Relaxed structures from a DFT study of Zr on Ga's site in Ga2O3 (C2/m)

They can include metastable forms and reference structures, such as a clean host or a free molecule. Learned potentials proposed many of the starting structures, and made any amorphous part.

A periodic cell (Ga31O48Zr, charge +1), relaxed in r2SCAN:
80
Lattice="7.5168 1.5199 -5.6385 -6.1282 7.5993 -0.0024 4.7396 7.5993 5.6432" pbc="T T T"
O 3.421 6.08 -5.306
Ga 5.268 3.075 -4.601
Ga 5.302 6.095 -4.607
O 7.203 3.158 -4.261
O 1.085 7.507 -4.262
Ga 2.131 5.993 -3.967
Zr 2.126 9.134 -3.975
O 4.87 7.637 -3.46
O 5.051 1.527 -3.442
O 4.919 4.586 -3.436
O 2.589 3.043 -2.231
O 2.565 6.087 -2.191
O 8.711 7.611 -2.191
O 2.565 12.162 -2.196
O 2.594 9.125 -2.088
Ga 5.42 4.572 -1.666
Ga -0.67 6.069 -1.67
Ga 5.397 7.608 -1.683
Ga 5.392 10.636 -1.679
Ga -0.682 9.127 -1.648
O 0.312 4.543 -1.375
O 6.416 6.098 -1.393
O 0.315 7.602 -1.378
O 6.409 9.123 -1.401
O 0.311 10.655 -1.389
O 6.412 12.145 -1.395
Ga 2.236 1.524 -1.123
Ga 2.215 4.552 -1.051
Ga 8.329 6.089 -1.047
Ga 2.201 7.572 -0.961
Ga 8.322 9.121 -1.038
Ga 2.193 10.675 -0.964
O 4.09 4.555 -0.352
O -2.015 6.07 -0.374
O -2.023 9.134 -0.367
O 4.091 7.592 -0.34
O 10.239 9.12 -0.331
O 4.086 10.651 -0.337
O 4.085 13.68 -0.347
O -4.016 7.597 0.232
O 2.03 3.038 0.341
O 8.154 7.607 0.345
O 2.032 6.07 0.366
O 2.026 9.127 0.393
O 8.151 10.627 0.356
O 2.025 12.173 0.365
Ga -2.15 7.6 0.99
Ga -2.222 10.635 1.045
Ga 3.885 15.178 1.041
Ga 3.921 6.067 1.054
Ga 3.915 9.119 1.058
Ga 3.92 12.157 1.062
O -0.315 4.623 1.389
O 5.816 6.063 1.375
O -0.287 7.622 1.378
O 5.814 9.103 1.371
O -0.318 10.628 1.376
O 5.827 12.131 1.372
Ga 6.805 7.583 1.629
Ga 0.728 3.153 1.671
Ga 0.714 6.118 1.684
Ga 0.706 9.137 1.699
Ga 6.809 10.611 1.651
Ga 0.678 12.146 1.656
O 3.544 4.549 2.212
O 3.545 7.59 2.201
O -2.648 9.086 2.181
O 3.564 10.636 2.218
O 3.557 13.674 2.212
O 1.181 12.136 3.417
O 1.212 15.198 3.375
O 1.191 9.116 3.458
Ga 4.024 7.591 3.962
Ga 4.042 10.625 3.99
Ga -2.093 12.158 3.983
O 5.046 9.099 4.281
O -1.082 13.682 4.271
Ga 0.852 13.669 4.514
Ga 0.803 10.635 4.592
O 2.697 10.643 5.291

A periodic cell (Ga31O48Zr, charge -1), relaxed in r2SCAN:
80
Lattice="7.5168 1.5199 -5.6385 -6.1282 7.5993 -0.0024 4.7396 7.5993 5.6432" pbc="T T T"
O 3.389 6.104 -5.316
Ga 5.174 3.097 -4.563
Ga 5.316 6.082 -4.629
O 0.993 7.449 -4.285
Zr 1.922 9.185 -4.335
Ga 2.094 5.991 -4.001
O 6.982 3.229 -3.92
O 4.947 1.5 -3.416
O 4.784 4.627 -3.409
O 5.053 7.583 -3.434
O 2.455 9.117 -2.358
O 2.597 12.163 -2.282
O 2.564 3.001 -2.2
O 2.512 6.033 -2.228
O 8.697 7.618 -2.202
Ga 5.428 4.555 -1.691
Ga -0.662 5.917 -1.714
Ga 5.47 7.608 -1.664
Ga -0.662 9.071 -1.662
Ga 5.457 10.694 -1.674
O 0.262 4.343 -1.447
O 6.444 6.068 -1.408
O 0.282 7.507 -1.428
O 6.432 9.15 -1.357
O 6.405 12.25 -1.364
O 0.27 10.627 -1.319
Ga 2.2 10.639 -1.153
Ga 8.347 6.056 -1.114
Ga 2.187 7.589 -1.12
Ga 2.344 1.508 -1.023
Ga 2.17 4.525 -1.039
Ga 8.345 9.13 -1.028
O 0.611 1.356 -0.404
O 4.121 4.585 -0.362
O -1.964 6.004 -0.401
O 4.072 7.613 -0.442
O 4.071 10.624 -0.439
O 4.076 13.691 -0.387
O -1.976 9.118 -0.336
O 10.234 9.135 -0.277
O 2.018 6.059 0.292
O 8.123 7.614 0.342
O 2.003 9.105 0.252
O 2.013 12.182 0.259
O 2.153 3.166 0.429
O -3.845 7.395 0.399
O 8.091 10.627 0.374
Ga 3.921 6.079 0.995
Ga 3.859 9.119 1.003
Ga 3.885 12.151 0.98
Ga 3.826 15.162 1.041
Ga -2.082 7.574 1.068
Ga -2.154 10.689 1.095
O -0.285 4.603 1.35
O 5.838 6.087 1.345
O -0.215 7.622 1.364
O 5.762 9.101 1.41
O -0.258 10.657 1.399
O 5.788 12.113 1.359
Ga 0.697 3.084 1.567
Ga 0.739 12.186 1.616
Ga 0.754 6.089 1.653
Ga 6.803 7.603 1.656
Ga 0.767 9.151 1.652
Ga 6.769 10.606 1.688
O 3.495 7.561 2.099
O 3.424 10.676 2.073
O 3.629 4.616 2.233
O -2.503 9.12 2.189
O 3.492 13.633 2.183
O 1.14 12.191 3.407
O 1.206 15.225 3.408
O 1.131 9.139 3.451
Ga 4.017 7.948 3.912
Ga 3.962 10.335 3.9
Ga -2.045 12.33 4.002
O -1.109 13.899 4.308
Ga 0.796 10.681 4.579
Ga 0.865 13.699 4.554
O 2.637 10.655 5.322

A periodic cell (Ga31O48Zr, charge +1), relaxed in r2SCAN:
80
Lattice="7.5168 1.5199 -5.6385 -6.1282 7.5993 -0.0024 4.7396 7.5993 5.6432" pbc="T T T"
O 3.433 6.09 -5.287
Ga 5.288 3.015 -4.606
Ga 5.323 5.996 -4.614
O 7.193 3.053 -4.276
O 1.06 7.575 -4.268
Ga 8.217 4.555 -3.98
Ga 2.084 6.071 -3.992
Ga 2 9.113 -3.984
O 4.932 1.504 -3.446
O 4.937 4.524 -3.439
O 4.951 7.473 -3.357
O 2.568 3.046 -2.214
O 2.557 6.085 -2.219
O 8.711 7.585 -2.184
O 2.582 9.113 -2.237
O 2.57 12.149 -2.212
Ga 5.435 4.531 -1.675
Ga -0.694 6.064 -1.687
Ga -0.704 9.113 -1.687
Ga 5.456 7.551 -1.571
Ga 5.45 10.687 -1.57
O 6.419 9.12 -1.471
O 0.298 4.55 -1.377
O 6.444 6.039 -1.36
O 0.284 7.593 -1.364
O 0.305 10.617 -1.388
O 6.437 12.2 -1.359
Ga 2.185 1.54 -1.067
Ga 2.21 4.568 -1.067
Ga 2.204 7.599 -1.066
Ga 2.212 10.633 -1.062
Ga 8.342 6.06 -1.035
Ga 8.334 9.117 -1.048
O 4.104 4.572 -0.365
O -2.035 6.04 -0.374
O -2.038 9.156 -0.373
O 4.092 7.603 -0.34
O 10.214 9.113 -0.35
O 4.091 10.639 -0.334
O 4.085 13.668 -0.349
O 2.057 6.07 0.328
O -4.169 7.6 0.347
O 8.148 7.602 0.345
O 2.058 9.124 0.321
O 8.144 10.636 0.338
O 2.032 12.147 0.348
O 2.042 3.034 0.352
Ga 3.933 6.102 1.041
Ga -2.197 10.719 1.022
Ga 3.902 15.185 1.035
Ga 3.93 9.124 1.052
Ga 3.906 12.154 1.056
Zr -2.193 7.597 1.159
O 5.841 9.117 1.348
O -0.289 4.568 1.379
O 5.833 6.095 1.382
O -0.163 7.599 1.392
O -0.293 10.635 1.375
O 5.818 12.154 1.375
Ga 0.797 6.034 1.678
Ga 6.845 7.605 1.681
Ga 0.795 9.167 1.668
Ga 6.826 10.643 1.662
Ga 0.699 12.169 1.653
O 3.548 4.596 2.2
O 3.535 7.61 2.202
O 3.539 10.631 2.207
O 3.531 13.673 2.201
O -2.568 9.242 2.281
O 1.188 9.125 3.446
O 1.176 12.158 3.425
O 1.181 15.203 3.454
Ga 4.021 7.606 3.973
Ga 4.034 10.637 3.973
Ga -2.111 12.178 3.972
O 5.03 9.12 4.251
O -1.105 13.688 4.26
Ga 0.822 10.648 4.588
Ga 0.795 13.662 4.569
O 2.701 10.624 5.282

A periodic cell (Ga31O48Zr, charge -1), relaxed in r2SCAN:
80
Lattice="7.5168 1.5199 -5.6385 -6.1282 7.5993 -0.0024 4.7396 7.5993 5.6432" pbc="T T T"
Ga 5.346 5.965 -4.682
Ga 5.324 3.013 -4.574
O 7.223 3.065 -4.278
O 1.083 7.544 -4.28
Ga 2.114 6.041 -4.001
Ga 1.987 9.102 -3.991
O 4.814 7.299 -3.465
O 5.003 1.485 -3.429
O 4.984 4.52 -3.446
O 2.576 3.037 -2.25
O 2.521 6.072 -2.218
O 8.769 7.581 -2.191
O 2.498 9.113 -2.23
O 2.524 12.177 -2.206
Ga 5.475 4.651 -1.69
Ga -0.713 6.071 -1.656
Ga 5.422 7.814 -1.714
Ga 5.398 10.41 -1.724
Ga -0.704 9.146 -1.645
O 0.281 4.544 -1.407
O 6.408 6.203 -1.395
O 0.286 10.679 -1.376
O 6.384 12.027 -1.441
O 0.268 7.601 -1.337
Ga 2.203 1.529 -1.096
Ga 2.185 4.55 -1.089
Ga 2.194 7.593 -1.058
Ga 8.459 9.114 -1.05
Ga 2.201 10.647 -1.06
Ga 8.311 6.089 -1.03
O 6.63 9.115 -0.991
O 4.108 4.604 -0.399
O -2.051 6.035 -0.359
O 4.083 7.612 -0.355
O -2.053 9.152 -0.363
O 4.077 10.627 -0.355
O 4.108 13.631 -0.374
O 10.274 9.096 -0.342
O 2.003 3.089 0.269
O 2.038 6.086 0.323
O 2.022 9.121 0.328
O 2.022 12.162 0.335
O 8.121 13.613 0.282
O 8.235 7.524 0.412
O -4.18 7.575 0.352
O 8.235 10.671 0.39
Ga 3.938 6.13 1.009
Ga 3.919 9.119 1.015
Ga -2.192 10.756 0.95
Ga 3.932 12.136 1.011
Ga 3.935 15.14 1.063
Zr -2.29 7.598 1.337
O 5.838 12.132 1.35
O -0.259 4.568 1.366
O 5.84 6.088 1.365
O -0.287 10.632 1.362
O -0.231 7.594 1.464
O 5.8 9.1 1.507
Ga 0.747 3.044 1.646
Ga 6.853 7.596 1.644
Ga 6.838 10.615 1.608
Ga 0.702 12.161 1.646
Ga 0.789 6.048 1.686
Ga 0.764 9.151 1.682
O 3.565 4.625 2.162
O 3.526 7.612 2.199
O -2.738 9.416 2.156
O 3.527 10.628 2.183
O 3.586 13.63 2.21
O 1.253 9.127 3.437
O 1.164 12.128 3.414
O 1.181 15.176 3.439
Ga 4.037 10.618 3.94
Ga -2.09 12.06 3.934
Ga 4.067 7.56 3.951
O -1.1 13.616 4.227
O 5.035 9.099 4.257
Ga 0.764 10.606 4.585
Ga 0.804 13.64 4.57
O 2.72 10.617 5.262

A periodic cell (Ga63O96Zr, charge +1), relaxed in r2SCAN:
160
Lattice="0 -12.1589 0 10.8679 0 5.6456 -2.7772 -6.0795 11.2817" pbc="T T T"
O -0.315 -10.617 1.373
O -0.291 -7.595 1.375
O -0.291 -4.559 1.375
O -0.316 -1.538 1.372
Ga 0.615 -12.158 1.672
Ga 0.702 -9.111 1.666
Ga 0.707 -6.076 1.664
Ga 0.702 -3.043 1.666
O 3.567 -7.578 2.213
O 3.566 -4.578 2.213
O 3.562 -10.526 2.286
O 3.562 -1.63 2.286
O 1.203 -12.159 3.417
O 1.183 -9.123 3.437
O 1.186 -6.079 3.437
O 1.182 -3.035 3.437
Ga 4.041 -7.584 3.987
Ga 4.041 -4.572 3.987
Ga 4.054 -10.597 4.079
Ga 4.054 -1.56 4.078
O 5.03 -12.158 4.184
O 5.055 -9.092 4.289
O 5.048 -6.078 4.272
O 5.054 -3.064 4.289
Ga 0.814 -13.677 4.593
Ga 6.95 -12.157 4.607
Ga 0.814 -10.641 4.592
Ga 6.96 -9.102 4.611
Ga 0.821 -7.6 4.594
Ga 6.957 -6.079 4.6
Ga 0.821 -4.559 4.594
Ga 6.958 -3.055 4.612
O 2.695 -13.675 5.315
O 8.83 -12.159 5.299
O 2.694 -10.64 5.315
O 8.831 -9.115 5.299
O 2.708 -7.602 5.291
O 8.837 -6.079 5.295
O 2.708 -4.554 5.291
O 8.83 -3.044 5.299
O 0.645 -12.158 5.989
O 6.76 -10.642 5.994
O 0.649 -9.121 5.992
O 6.781 -7.594 6
O 0.655 -6.079 5.994
O 6.781 -4.563 6
O 0.649 -3.036 5.992
O 6.759 -1.514 5.995
Ga 2.518 -12.158 6.712
Ga 8.646 -10.633 6.695
Ga 2.525 -9.114 6.7
Ga 8.666 -7.595 6.698
Ga 2.537 -6.078 6.681
Ga 8.667 -4.563 6.698
Ga 2.525 -3.042 6.7
Ga 8.644 -1.525 6.695
O -1.687 -13.675 7.013
O 4.44 -12.155 6.991
O -1.687 -10.635 7.013
O 4.437 -9.117 7.023
O -1.671 -7.591 7.026
O 4.441 -6.076 7.024
O -1.671 -4.561 7.025
O 4.437 -3.034 7.023
Ga -0.687 -15.189 7.296
Ga 5.435 -13.673 7.315
Ga -0.694 -12.154 7.298
Ga 5.436 -10.635 7.315
Ga -0.686 -9.12 7.295
Ga 5.442 -7.596 7.301
Ga -0.666 -6.075 7.31
Ga 5.442 -4.554 7.301
O 8.302 -12.159 7.849
O 2.165 -7.594 7.847
O 2.164 -4.564 7.846
O 2.166 -13.681 7.859
O 2.166 -10.636 7.859
O 8.292 -9.116 7.852
O 8.307 -6.08 7.854
O 8.291 -3.043 7.851
O -0.213 -15.187 9.072
O 5.922 -13.673 9.08
O -0.21 -12.158 9.071
O 5.922 -10.644 9.08
O -0.213 -9.127 9.071
O 5.914 -7.599 9.075
O -0.211 -6.077 9.097
O 5.915 -4.558 9.075
Ga 2.663 -13.681 9.623
Ga 8.769 -12.162 9.626
Ga 2.663 -10.644 9.622
Ga 8.787 -9.125 9.619
Ga 2.671 -7.611 9.603
Ga 8.793 -6.083 9.622
Ga 2.67 -4.553 9.602
Ga 8.787 -3.041 9.619
O 3.658 -15.198 9.917
O 9.781 -13.675 9.901
O 3.656 -12.162 9.907
O 9.781 -10.649 9.902
O 3.657 -9.125 9.917
O 9.784 -7.606 9.911
O 3.641 -6.081 9.936
O 9.784 -4.559 9.911
Ga -0.6 -16.694 10.209
Ga 5.574 -15.194 10.231
Ga -0.578 -13.67 10.227
Ga 5.563 -12.159 10.244
Ga -0.577 -10.645 10.226
Ga 5.574 -9.123 10.232
Ga -0.6 -7.621 10.208
Ga 5.571 -6.079 10.228
O 1.319 -16.683 10.91
O 7.457 -15.194 10.93
O 1.32 -13.668 10.927
O 7.443 -12.159 10.936
O 1.32 -10.648 10.927
O 7.457 -9.124 10.931
O 1.318 -7.631 10.91
O 7.458 -6.079 10.928
O -0.729 -15.205 11.641
O 5.388 -13.681 11.637
O -0.738 -12.157 11.63
O 5.388 -10.636 11.637
O -0.729 -9.11 11.641
O 5.417 -7.605 11.623
O -0.81 -6.078 11.638
O 5.417 -4.553 11.622
Ga 1.16 -15.123 12.314
Ga 7.273 -13.678 12.332
Ga 1.148 -12.157 12.326
Ga 7.273 -10.639 12.332
Ga 1.16 -9.192 12.314
Ga 7.3 -7.598 12.322
Ga 7.3 -4.56 12.322
Zr 1.163 -6.077 12.437
O 3.066 -15.207 12.671
O 3.057 -12.156 12.656
O 3.065 -9.105 12.671
O 3.185 -6.077 12.688
Ga 4.061 -13.669 12.949
Ga 4.062 -10.642 12.948
Ga 4.154 -16.673 12.966
Ga 4.154 -7.639 12.969
O 6.907 -15.204 13.485
O 6.913 -12.158 13.492
O 6.907 -9.112 13.485
O 6.908 -6.079 13.481
O 4.546 -16.71 14.744
O 4.54 -13.675 14.719
O 4.539 -10.64 14.719
O 4.546 -7.606 14.745
Ga 7.375 -15.196 15.26
Ga 7.388 -12.161 15.265
Ga 7.375 -9.126 15.26
Ga 7.373 -6.081 15.258
O 8.372 -16.717 15.547
O 8.372 -7.603 15.547
O 8.385 -13.683 15.551
O 8.386 -10.638 15.551

A periodic cell (Ga31O48Zr, charge +1), relaxed in HSE06:
80
Lattice="7.5168 1.5199 -5.6385 -6.1282 7.5993 -0.0024 4.7396 7.5993 5.6432" pbc="T T T"
O 3.436 6.09 -5.279
Ga 5.294 3.016 -4.606
Ga 5.327 6 -4.61
O 7.201 3.051 -4.277
O 1.068 7.574 -4.271
Ga 8.215 4.551 -3.981
Ga 2.083 6.07 -3.99
Ga 1.999 9.111 -3.982
O 4.956 1.503 -3.449
O 4.958 4.527 -3.439
O 4.968 7.497 -3.368
O 2.546 3.049 -2.212
O 2.539 6.084 -2.214
O 8.69 7.586 -2.184
O 2.56 9.111 -2.233
O 2.552 12.146 -2.212
Ga 5.439 4.537 -1.673
Ga -0.688 6.067 -1.691
Ga -0.697 9.117 -1.69
Ga 5.452 7.557 -1.577
Ga 5.45 10.678 -1.579
O 6.413 9.118 -1.455
O 0.292 4.555 -1.375
O 6.435 6.046 -1.358
O 0.277 7.596 -1.363
O 0.298 10.622 -1.386
O 6.43 12.191 -1.357
Ga 2.173 1.545 -1.07
Ga 2.204 4.569 -1.062
Ga 2.199 7.6 -1.063
Ga 2.207 10.633 -1.061
Ga 8.338 6.058 -1.038
Ga 8.332 9.114 -1.046
O 4.102 4.568 -0.369
O -2.036 6.049 -0.385
O -2.039 9.149 -0.384
O 10.215 9.116 -0.358
O 4.085 13.668 -0.361
O 4.089 7.6 -0.344
O 4.091 10.638 -0.343
O 2.059 6.071 0.341
O 2.057 9.124 0.333
O 8.15 10.633 0.349
O 2.046 3.033 0.361
O -4.16 7.598 0.358
O 8.151 7.6 0.354
O 2.036 12.148 0.354
Ga 3.938 6.105 1.047
Ga -2.192 10.719 1.023
Ga 3.906 15.182 1.032
Zr -2.19 7.597 1.132
Ga 3.934 9.124 1.055
Ga 3.914 12.155 1.054
O -0.282 4.565 1.377
O 5.841 6.091 1.381
O -0.174 7.598 1.392
O 5.845 9.117 1.353
O -0.286 10.632 1.373
O 5.828 12.154 1.375
Ga 0.697 12.165 1.649
Ga 0.786 6.038 1.678
Ga 6.838 7.604 1.677
Ga 0.784 9.16 1.671
Ga 6.824 10.642 1.661
O 3.573 4.593 2.201
O 3.558 7.612 2.205
O 3.561 10.635 2.206
O 3.553 13.672 2.198
O -2.549 9.22 2.267
O 1.169 9.125 3.449
O 1.155 12.155 3.425
O 1.155 15.205 3.455
Ga 4.029 7.606 3.976
Ga 4.035 10.643 3.973
Ga -2.101 12.173 3.975
O 5.02 9.125 4.255
O -1.111 13.686 4.261
Ga 0.816 10.645 4.591
Ga 0.786 13.658 4.564
O 2.699 10.634 5.278

A periodic cell (Ga31O48Zr, net moment 1 μB), relaxed in HSE06:
80
Lattice="7.5168 1.5199 -5.6385 -6.1282 7.5993 -0.0024 4.7396 7.5993 5.6432" pbc="T T T"
O 3.435 6.083 -5.29
Ga 5.295 3.007 -4.611
Ga 5.323 5.99 -4.615
O 7.201 3.041 -4.284
O 1.068 7.569 -4.277
Ga 8.219 4.543 -3.988
Ga 2.087 6.065 -3.996
Ga 2.003 9.104 -3.985
O 4.954 1.496 -3.453
O 4.958 4.517 -3.444
O 4.959 7.487 -3.375
O 2.551 3.045 -2.219
O 2.545 6.079 -2.219
O 8.692 7.578 -2.194
O 2.565 9.105 -2.235
O 2.554 12.138 -2.217
Ga 5.438 4.531 -1.677
Ga -0.691 6.062 -1.694
Ga -0.698 9.11 -1.693
Ga 5.451 7.552 -1.582
Ga 5.447 10.67 -1.584
O 6.414 9.112 -1.463
O 0.293 4.55 -1.382
O 6.437 6.041 -1.364
O 0.281 7.589 -1.376
O 0.299 10.615 -1.392
O 6.432 12.182 -1.363
Ga 2.176 1.542 -1.078
Ga 2.205 4.564 -1.069
Ga 2.201 7.593 -1.068
Ga 8.336 9.107 -1.052
Ga 2.208 10.626 -1.066
Ga 8.342 6.051 -1.047
O 4.104 4.561 -0.37
O -2.036 6.044 -0.384
O -2.037 9.141 -0.383
O 10.219 9.11 -0.36
O 4.087 13.663 -0.364
O 4.093 7.592 -0.345
O 4.094 10.631 -0.345
O 2.045 3.027 0.349
O 2.057 6.063 0.333
O -4.159 7.593 0.349
O 8.153 7.594 0.344
O 2.056 9.118 0.326
O 8.152 10.626 0.338
O 2.038 12.142 0.345
Ga 3.937 6.099 1.044
Ga -2.193 10.717 1.019
Ga 3.914 12.149 1.05
Ga 3.907 15.176 1.028
Zr -2.198 7.59 1.136
Ga 3.934 9.118 1.05
O 5.845 9.113 1.345
O -0.286 4.554 1.371
O 5.841 6.086 1.376
O -0.181 7.59 1.383
O -0.287 10.628 1.366
O 5.827 12.149 1.37
Ga 0.701 12.161 1.643
Ga 0.782 6.029 1.67
Ga 6.841 7.6 1.672
Ga 0.781 9.153 1.664
Ga 6.828 10.636 1.654
O 3.574 4.589 2.197
O 3.559 7.607 2.2
O 3.562 10.629 2.2
O 3.551 13.666 2.193
O -2.556 9.217 2.26
O 1.172 9.117 3.44
O 1.16 12.147 3.419
O 1.16 15.199 3.45
Ga 4.03 7.6 3.97
Ga 4.035 10.637 3.968
Ga -2.099 12.167 3.97
O 5.023 9.12 4.247
O -1.107 13.68 4.255
Ga 0.819 10.636 4.582
Ga 0.789 13.65 4.555
O 2.7 10.627 5.275

A periodic cell (Ga31O48Zr, charge -1), relaxed in HSE06:
80
Lattice="7.5168 1.5199 -5.6385 -6.1282 7.5993 -0.0024 4.7396 7.5993 5.6432" pbc="T T T"
Ga 5.352 5.964 -4.682
Ga 5.328 3.018 -4.576
O 7.23 3.065 -4.284
O 1.089 7.546 -4.283
Ga 2.11 6.043 -4.004
Ga 1.979 9.103 -3.991
O 4.835 7.296 -3.475
O 5.024 1.487 -3.433
O 5 4.52 -3.446
O 2.56 3.04 -2.247
O 2.497 6.074 -2.22
O 8.761 7.585 -2.193
O 2.463 9.115 -2.228
O 2.497 12.18 -2.206
Ga 5.474 4.66 -1.691
Ga -0.711 6.07 -1.659
Ga 5.414 7.818 -1.71
Ga 5.395 10.406 -1.724
Ga -0.697 9.149 -1.649
O 0.275 4.543 -1.404
O 6.405 6.205 -1.395
O 0.277 10.686 -1.374
O 6.381 12.028 -1.441
O 0.259 7.601 -1.338
Ga 2.202 1.532 -1.096
Ga 2.182 4.554 -1.091
Ga 2.189 7.594 -1.057
Ga 2.195 10.65 -1.058
Ga 8.305 6.096 -1.031
O 6.635 9.114 -0.997
Ga 8.453 9.113 -1.041
O 4.107 4.601 -0.406
O -2.054 6.03 -0.372
O 4.072 7.611 -0.351
O -2.052 9.156 -0.377
O 4.068 10.625 -0.355
O 4.108 13.632 -0.379
O 10.272 9.097 -0.347
O 2.005 3.089 0.273
O 2.036 6.087 0.333
O 2.024 9.12 0.338
O 2.025 12.164 0.344
O 8.121 13.612 0.289
O 8.236 7.523 0.425
O -4.184 7.575 0.356
O 8.237 10.675 0.404
Ga -2.184 10.758 0.949
Ga 3.945 6.126 1.009
Ga 3.929 9.12 1.021
Ga 3.942 12.135 1.009
Ga 3.939 15.139 1.061
Zr -2.288 7.598 1.328
O -0.251 4.566 1.362
O 5.849 6.085 1.368
O -0.275 10.633 1.358
O 5.849 12.129 1.354
O -0.23 7.597 1.462
O 5.811 9.099 1.499
Ga 0.744 3.043 1.642
Ga 6.847 7.597 1.647
Ga 6.837 10.609 1.612
Ga 0.702 12.161 1.648
Ga 0.778 6.051 1.685
Ga 0.762 9.15 1.682
O -2.716 9.422 2.146
O 3.584 4.624 2.162
O 3.549 7.608 2.2
O 3.554 10.63 2.184
O 3.601 13.63 2.208
O 1.241 9.123 3.436
O 1.149 12.123 3.416
O 1.159 15.173 3.445
Ga 4.043 10.612 3.943
Ga -2.089 12.056 3.936
Ga 4.07 7.556 3.954
O -1.106 13.613 4.234
O 5.031 9.093 4.264
Ga 0.757 10.6 4.586
Ga 0.8 13.633 4.572
O 2.722 10.62 5.251

A periodic cell (Ga31O48Zr, charge +1), relaxed in DD-RSH-CAM:
80
Lattice="7.5168 1.5199 -5.6385 -6.1282 7.5993 -0.0024 4.7396 7.5993 5.6432" pbc="T T T"
O 3.44 6.089 -5.27
Ga 5.303 3.017 -4.612
Ga 5.331 5.998 -4.614
O 7.209 3.049 -4.286
O 1.076 7.575 -4.282
Ga 8.211 4.549 -3.982
Ga 2.078 6.072 -3.99
Ga 1.996 9.111 -3.98
O 5 1.504 -3.454
O 4.999 4.527 -3.441
O 5.005 7.507 -3.378
O 2.506 3.051 -2.209
O 2.5 6.085 -2.208
O 8.653 7.585 -2.181
O 2.516 9.11 -2.223
O 2.514 12.145 -2.207
Ga 5.444 4.54 -1.668
Ga -0.68 6.066 -1.692
Ga -0.688 9.12 -1.69
Ga 5.455 7.561 -1.58
Ga 5.452 10.673 -1.583
O 0.285 4.555 -1.366
O 0.269 7.596 -1.352
O 6.408 9.117 -1.433
O 0.292 10.625 -1.375
O 6.427 6.05 -1.347
O 6.422 12.186 -1.348
Ga 2.163 1.549 -1.068
Ga 2.197 4.57 -1.054
Ga 2.192 7.599 -1.053
Ga 2.2 10.633 -1.051
Ga 8.331 6.058 -1.033
Ga 8.327 9.114 -1.038
O 4.095 4.565 -0.376
O -2.044 6.045 -0.401
O 4.084 7.597 -0.353
O 10.21 9.118 -0.368
O -2.046 9.152 -0.4
O 4.086 10.638 -0.355
O 4.078 13.669 -0.373
O 2.063 9.125 0.348
O 2.051 3.033 0.371
O 2.065 6.07 0.356
O -4.157 7.598 0.366
O 8.161 7.6 0.366
O 8.16 10.633 0.361
O 2.044 12.15 0.365
Ga 3.945 6.105 1.043
Ga 3.941 9.125 1.048
Ga -2.187 10.72 1.019
Ga 3.923 12.155 1.046
Ga 3.915 15.182 1.025
Zr -2.182 7.597 1.103
O 5.851 9.118 1.348
O -0.276 4.563 1.368
O 5.848 6.091 1.372
O -0.169 7.597 1.392
O -0.28 10.633 1.363
O 5.836 12.155 1.365
Ga 0.692 12.165 1.646
Ga 0.778 6.036 1.679
Ga 6.832 7.605 1.673
Ga 0.776 9.16 1.673
Ga 6.819 10.642 1.658
O 3.614 4.592 2.199
O 3.599 7.613 2.202
O 3.602 10.636 2.202
O 3.594 13.671 2.192
O -2.513 9.21 2.257
O 1.115 12.153 3.428
O 1.133 9.125 3.453
O 1.115 15.205 3.457
Ga 4.035 7.606 3.978
Ga 4.039 10.644 3.975
Ga -2.094 12.17 3.978
O 5.011 9.126 4.265
O -1.119 13.685 4.269
Ga 0.808 10.643 4.598
Ga 0.776 13.655 4.566
O 2.692 10.638 5.27

A periodic cell (Ga31O48Zr, charge -1), relaxed in DD-RSH-CAM:
80
Lattice="7.5168 1.5199 -5.6385 -6.1282 7.5993 -0.0024 4.7396 7.5993 5.6432" pbc="T T T"
Ga 5.359 5.957 -4.688
Ga 5.333 3.015 -4.583
O 7.236 3.061 -4.297
O 1.093 7.549 -4.294
Ga 2.101 6.045 -4.007
Ga 1.973 9.102 -3.983
O 5.043 4.514 -3.451
O 4.893 7.29 -3.489
O 5.064 1.486 -3.436
O 2.517 3.043 -2.246
O 2.461 6.078 -2.215
O 8.729 7.581 -2.192
O 2.404 9.114 -2.212
O 2.465 12.171 -2.206
Ga 5.478 4.652 -1.689
Ga -0.708 6.064 -1.661
Ga 5.413 7.812 -1.708
Ga 5.394 10.413 -1.723
Ga -0.688 9.146 -1.649
O 0.27 4.543 -1.39
O 6.399 6.197 -1.385
O 0.27 10.682 -1.361
O 6.375 12.034 -1.427
O 0.248 7.595 -1.326
Ga 2.195 1.537 -1.092
Ga 2.175 4.556 -1.083
Ga 8.299 6.092 -1.029
Ga 2.18 7.595 -1.041
O 6.635 9.114 -1.019
Ga 8.444 9.112 -1.039
Ga 2.185 10.65 -1.044
O 4.098 4.604 -0.414
O -2.066 6.021 -0.39
O 4.063 7.608 -0.353
O 10.259 9.097 -0.359
O -2.062 9.163 -0.398
O 4.059 10.627 -0.357
O 4.102 13.629 -0.388
O 2.012 3.09 0.283
O 2.042 6.087 0.346
O 8.125 13.612 0.3
O 8.242 7.521 0.432
O -4.174 7.574 0.379
O 2.029 9.12 0.358
O 8.243 10.676 0.411
O 2.032 12.166 0.355
Ga -2.176 10.765 0.941
Ga 3.948 6.13 1.009
Ga 3.934 9.121 1.021
Ga 3.946 12.133 1.004
Ga 3.942 15.138 1.053
O -0.241 4.561 1.349
Zr -2.28 7.599 1.324
O -0.264 10.639 1.344
O 5.852 12.132 1.344
O 5.854 6.087 1.356
O -0.223 7.597 1.454
O 5.825 9.103 1.468
Ga 0.738 3.039 1.639
Ga 6.841 7.597 1.644
Ga 6.834 10.616 1.609
Ga 0.698 12.165 1.643
Ga 0.769 6.048 1.682
Ga 0.752 9.152 1.682
O -2.656 9.428 2.132
O 3.627 4.627 2.159
O 3.597 7.61 2.203
O 3.601 10.63 2.187
O 3.639 13.632 2.203
O 1.205 9.125 3.44
O 1.106 12.124 3.416
O 1.115 15.176 3.448
Ga -2.083 12.062 3.938
Ga 4.075 7.556 3.963
Ga 4.049 10.614 3.953
O 5.027 9.095 4.271
O -1.112 13.616 4.251
Ga 0.75 10.603 4.591
Ga 0.792 13.629 4.574
O 2.715 10.621 5.246
